CsCuAlF6 (C2)

CsCuAlF6 was modelled from RbAgGaF6 (C2) by replacing Ga by Al, then replacing Rb by Cs, then replacing Ag by Cu.

Structure relaxed by r2SCAN in our DFT code. Relaxed separately: the hybrid HSE06 (our DFT code) and PBEsol (our DFT code).

Computing times, on virtual CPUs of a shared AMD EPYC server
Method | k-points | One run
r2SCAN (our DFT code) | 6×6×5 | 2.6 min on 1 CPU
PBEsol (our DFT code) | 6×6×5 | 77 s on 1 CPU
r2SCAN+rVV10 (our DFT code) | 6×6×5 | 2.1 min on 4 CPUs
v2-sregTM (VASP) | 6×6×5 | not given
HSE06 (our DFT code) | 6×6×5 | 2.1 min on 6 CPUs
PBEsol+DMFT (w2dynamics) | 8×8×6 | not given
One run is the wall time to compute the 9-atom cell from scratch, at fixed geometry with those k-points, plus any analysis of its bands, orbitals and charges, which differs between methods. DMFT's k-points and times are for primitive cells, which can have fewer atoms, and one run covers its bands and all the iterations of its loop.

Bulk CsCuAlF6 was computed with parallel spins. At its relaxed geometry under PBEsol, the lower of two antiparallel starts ends within 15 meV per magnetic atom, so the true order is left open.

Property | r2SCAN | HSE06 | PBEsol
Band gap (eV) | 1.25 | 4.61 | 0.41
Formation energy (eV/atom) | −3.019 | −2.952 | −2.726
Spin moment per atom (μB) | 0.11 | 0.11 | 0.11
Volume per atom (Å³) | 16.80 | 17.11 | 16.74
Bulk modulus (GPa) | n/a | n/a | 37
Shear modulus (GPa) | n/a | n/a | 15

In r2SCAN the valence edge is mainly Cu d; the conduction edge is mainly Cu d and F p. In GPAW, PBEsol gives a band gap of 0.32 eV (while in our DFT code it gives 0.41 eV). Dynamical mean-field theory (PBEsol+DMFT in w2dynamics; U = 9.4 eV and J = 0.98 eV on Cu d; a static U of 12 eV on F p) describes the paramagnet at 600 K. Such results depend on U and J. The paramagnet is an insulator, but the Monte Carlo doesn't settle the size of its gap. It has unscreened d moments of up to 1.0 μB.

At 0 K, r2SCAN finds no imaginary vibration at the zone centre. Local-orbital PBEsol in the program SIESTA relaxes the crystal into a higher symmetry, or very nearly so.

The crystal is monoclinic (C2). Its primitive cell in extended XYZ format, in Å:
9
Lattice="2.6618 -4.3613 -0.0085 2.6618 4.3613 -0.0085 -0.1609 0 6.5109" pbc="T T T"
F 3.151 -0.009 4.293
F 2.012 -0.009 2.201
F 3.329 -2.554 4.388
F 1.834 -2.554 2.106
F 0.989 -1.516 4.17
F 4.174 -1.516 2.324
Al 2.581 -1.426 3.247
Cs 2.662 4.277 -0.008
Cu 2.581 1.509 3.247

Cs has 6 F at 2.96 to 2.98 Å; Al has 6 F at 1.77 to 1.85 Å; Cu has 6 F at 1.93 to 2.25 Å.